Relaxed structures: Ru

In pure Ru, a fraction x of the Ru atoms was replaced by Rh. Every composition used one cell of 4 atoms, and the atoms and the lattice relaxed.

Ru (Cmcm), relaxed in PBE (VASP):
{"group": "Cmcm", "cell": {"a": 2.72, "b": 4.713, "c": 4.293}, "sites": [["Ru", "4c", 0, 0.3336, 0.25]]}

RuRh (C2/m), relaxed in PBE (VASP):
{"group": "C2/m", "cell": {"a": 9.825, "b": 2.718, "c": 4.724, "beta": 118.2}, "sites": [["Rh", "4i", 0.1227, 0, 0.7918], ["Ru", "4i", 0.1271, 0.5, 0.2929]]}

Rh (Cmcm), relaxed in PBE (VASP):
{"group": "Cmcm", "cell": {"a": 2.722, "b": 4.717, "c": 4.389}, "sites": [["Rh", "4c", 0, 0.3333, 0.75]]}
